Relaxed structures: AgCl

One point defect at a time was put into AgCl: Cl vacancy; Ag vacancy. The perfect cell has 32 atoms. Its lattice was held, and the atoms relaxed.

AgCl (Fm-3m), relaxed in PBEsol+D3(BJ) (SIESTA):
{"group": "Fm-3m", "cell": {"a": 5.357}, "sites": [["Ag", "4a", 0, 0, 0], ["Cl", "4b", 0, 0, 0.5]]}

A neutral Cl vacancy in AgCl (Fm-3m), 32-atom cell, relaxed in r2SCAN (VASP):
{"group": "Im-3m", "cell": {"a": 11.081}, "sites": [["Ag", "8c", 0.25, 0.25, 0.25], ["Ag", "12d", 0, 0.25, 0.5], ["Ag", "12e", 0, 0, 0.1862], ["Cl", "6b", 0, 0, 0.5], ["Cl", "24h", 0, 0.2454, 0.2454]]}

A neutral Cl vacancy in AgCl (Fm-3m), 32-atom cell, relaxed in LDA (Quantum ESPRESSO):
{"group": "Im-3m", "cell": {"a": 10.709}, "sites": [["Ag", "8c", 0.25, 0.25, 0.25], ["Ag", "12d", 0, 0.25, 0.5], ["Ag", "12e", 0, 0, 0.1833], ["Cl", "6b", 0, 0, 0.5], ["Cl", "24h", 0, 0.2485, 0.2485]]}

A neutral Cl vacancy in AgCl (Fm-3m), 32-atom cell, relaxed in PBEsol+D3(BJ) (SIESTA):
{"group": "Im-3m", "cell": {"a": 10.714}, "sites": [["Ag", "8c", 0.25, 0.25, 0.25], ["Ag", "12d", 0, 0.25, 0.5], ["Ag", "12e", 0, 0, 0.1863], ["Cl", "6b", 0, 0, 0.5], ["Cl", "24h", 0, 0.2479, 0.2479]]}

A neutral Ag vacancy in AgCl (Fm-3m), 32-atom cell, relaxed in r2SCAN (VASP):
{"group": "Im-3m", "cell": {"a": 11.081}, "sites": [["Ag", "6b", 0, 0, 0.5], ["Ag", "24h", 0, 0.2469, 0.2469], ["Cl", "8c", 0.25, 0.25, 0.25], ["Cl", "12d", 0, 0.25, 0.5], ["Cl", "12e", 0, 0, 0.2571]]}

A neutral Ag vacancy in AgCl (Fm-3m), 32-atom cell, relaxed in LDA (Quantum ESPRESSO):
{"group": "Im-3m", "cell": {"a": 10.709}, "sites": [["Ag", "6b", 0, 0, 0.5], ["Ag", "24h", 0, 0.2472, 0.2472], ["Cl", "8c", 0.25, 0.25, 0.25], ["Cl", "12d", 0, 0.25, 0.5], ["Cl", "12e", 0, 0, 0.2556]]}

A neutral Ag vacancy in AgCl (Fm-3m), 32-atom cell, relaxed in PBEsol+D3(BJ) (SIESTA):
{"group": "Im-3m", "cell": {"a": 10.714}, "sites": [["Ag", "6b", 0, 0, 0.5], ["Ag", "24h", 0, 0.2477, 0.2477], ["Cl", "8c", 0.25, 0.25, 0.25], ["Cl", "12d", 0, 0.25, 0.5], ["Cl", "12e", 0, 0, 0.2502]]}
